Crystal record: ScNi2Al (P4/mmm)

The starting structure is a calculated one from the Open Quantum Materials Database.

Method
We optimised the atoms and lattice with plane-wave r2SCAN in our DFT code, keeping the symmetry. For comparison we relaxed it with PBEsol (our DFT code).

Computing times, on virtual CPUs of a shared AMD EPYC server
Method | k-points | One run
r2SCAN (our DFT code) | 12×12×6 | 34 s on 1 CPU
r2SCAN (VASP) | 12×12×6 | not given
PBEsol (our DFT code) | 12×12×6 | 24 s on 1 CPU
r2SCAN+rVV10 (VASP) | 12×12×6 | not given
mBEEF (VASP) | 12×12×6 | not given
HSE06 (our DFT code) | 10×10×5 | 47 s on 2 CPUs
HSEsol+SOC (our DFT code) | 10×10×5 | 1.7 min on 8 CPUs
RPA@r2SCAN (VASP) | n/a | not given
PBEsol+DMFT (w2dynamics) | 18×18×10 | not given
One run is the wall time to compute the 4-atom cell from scratch, at fixed geometry with those k-points, plus any analysis of its bands, orbitals and charges, which differs between methods. The RPA's time for a cell covers about twenty starts of its program, on the primitive cell and several k-meshes, which count as one run. DMFT's k-points and times are for primitive cells, which can have fewer atoms, and one run covers its bands and all the iterations of its loop.

The properties listed below are for a state with no moment on Ni. The plasma energy is the unscreened one, from the bands' slopes on the Fermi surface, which was sampled on a fine grid of its own, and not on the k-mesh. It is not the plasmon's energy, which is shifted by transitions between bands. Among metals that have been measured, Drude fits to optical data mostly come within 10% of such values for simple and noble metals. They are up to about 40% lower for transition metals and their compounds, and lower still for strongly correlated ones. The mean over directions is a root mean square. The product ρλ of resistivity and mean free path follows from the Fermi surface alone, which was sampled on a fine grid of its own, and not on the k-mesh. It assumes one mean free path λ for all electrons, and gives neither ρ nor λ by itself. The smaller it is, the less resistivity a thin film's or wire's surfaces add. As a guide to real films it is rough: among metals that have been measured, fits to resistivity against thickness match it for some, and are larger for most, at times tenfold. The mean over directions is a harmonic one.

Structure
The crystal is tetragonal, P4/mmm (No. 123), with a = 2.988 Å, c = 6.113 Å. Its sites are Al 1b (0, 0, 1/2); Sc 1a (0, 0, 0); Ni 2h (1/2, 1/2, 0.278).

Properties
Method | Formation energy (eV/atom) | Volume per atom (Å³) | Drude plasma energy (mean over directions), in eV | Resistivity times mean free path, ρλ (mean over directions), in 10⁻¹⁶ Ω m²
r2SCAN | −0.544 | 13.64 | 5.76 | 8.32
PBEsol | −0.557 | 13.47 | 5.68 | 8.31

It has no band gap in r2SCAN, and the states at the Fermi level are mainly Ni d and Sc d. It has none in HSE06 or HSEsol+SOC either. Dynamical mean-field theory (PBEsol+DMFT in w2dynamics; U = 8.5 eV and J = 0.93 eV on Ni d) describes the paramagnet at 600 K. Such results depend on U and J. The paramagnet is a Fermi liquid. It has a mass enhancement of 1.2 and no large unscreened d moment.

Stability
At 0 K, PBEsol finds an imaginary vibration in a supercell of 128 atoms, which may only come from too few k-points. The RPA's numerical error is about 5 meV per atom in a crystal with a clear gap and 15 in one without, or at times three times that, so it doesn't resolve smaller differences. Its formation energies count from magnetic elements whose own energies can be 0.1 to 0.2 eV per atom off. In RPA@r2SCAN (VASP), at the r2SCAN geometry, this crystal's formation energy from the elements is −0.515 eV/atom.